Relaxed structures: Cd3Zn2S5

One point defect at a time was put into Cd3Zn2S5: Zn vacancy (site 2 of 2); H interstitial. The perfect cell has 30 atoms. Its lattice was held, and the atoms relaxed.

Cd3Zn2S5 (Cm), relaxed in PBE:
{"group": "Cm", "cell": {"a": 13.398, "b": 4.031, "c": 9.952, "beta": 119.03}, "sites": [["Cd", "2a", 0.0982, 0.5, 0.3987], ["Cd", "2a", 0.2902, 0.5, 0.1837], ["Cd", "2a", 0.4083, 0, 0.6143], ["S", "2a", 0.0196, 0, 0.774], ["S", "2a", 0.0833, 0.5, 0.1321], ["S", "2a", 0.2025, 0, 0.5646], ["S", "2a", 0.3015, 0.5, 0.9338], ["S", "2a", 0.3932, 0, 0.3489], ["Zn", "2a", 0.2065, 0, 0.8039], ["Zn", "2a", 0.4967, 0.5, 0.9958]]}

A neutral Zn vacancy (site 2 of 2) in Cd3Zn2S5 (Cm), 30-atom cell, spin-polarized, relaxed in PBE:
29
Lattice="-6.6988 -6.0469 -0.0162 -6.6988 6.0469 -0.0162 4.8511 0 -8.6895" pbc="T T T"
S -1.379 4.031 -7.578
S -1.36 -4.015 -7.542
S -1.36 -0.017 -7.542
Cd 1.182 0.002 -7.157
Cd -5.517 2.013 -7.173
Cd -5.561 -2.016 -7.084
S -4.972 -4.041 -5.661
S -4.972 0.009 -5.661
S -4.99 4.031 -5.696
Cd -2.483 4.031 -5.261
Cd -2.451 -3.968 -5.205
Cd -2.451 -0.063 -5.205
S -8.579 -0.006 -3.831
S -1.88 2.021 -3.815
S -1.92 -2.016 -3.724
Cd -6.138 4.031 -3.392
Cd -6.056 -3.971 -3.328
Cd -6.056 -0.06 -3.328
S -12.039 -0.009 -2.018
S -5.34 2.024 -2.001
S -5.325 -2.016 -1.942
Zn -9.672 -0.012 -1.73
Zn -2.973 2.028 -1.714
S -9.058 -2.016 -0.58
S -2.302 0.114 -0.577
S -9.001 1.902 -0.593
Zn -6.721 -2.016 -0.097
Zn -0.03 0.024 -0.057
Zn -6.729 1.992 -0.073

A neutral H interstitial in Cd3Zn2S5 (Cm), 30-atom cell, relaxed in PBE:
31
Lattice="-6.6988 -6.0469 -0.0162 -6.6988 6.0469 -0.0162 4.8511 0 -8.6895" pbc="T T T"
S -1.392 -4.035 -7.566
S -1.419 0 -7.584
S -1.392 4.035 -7.566
Cd -5.562 -2.167 -7.231
Cd -5.562 2.167 -7.231
Cd 1.121 0 -7.134
H -6.746 0 -5.861
S -4.992 -4.054 -5.679
S -5.384 0 -5.741
S -4.992 4.054 -5.679
Cd -2.492 -4.04 -5.251
Cd -2.492 4.04 -5.251
Cd -2.279 0 -5.212
S -1.907 -2.041 -3.792
S -8.582 0 -3.805
S -1.907 2.041 -3.792
Cd -6.084 -4.022 -3.376
Cd -6.084 4.022 -3.376
Cd -6.112 0 -3.163
S -12.062 0 -2.016
S -5.333 -2.048 -1.946
S -5.333 2.048 -1.946
Zn -9.726 0 -1.752
Zn -2.98 -2.001 -1.708
Zn -2.98 2.001 -1.708
S -9.035 -2.01 -0.643
S -2.334 0 -0.592
S -9.035 2.01 -0.643
Zn -0.027 0 -0.059
Zn -6.747 -2.035 -0.045
Zn -6.747 2.035 -0.045
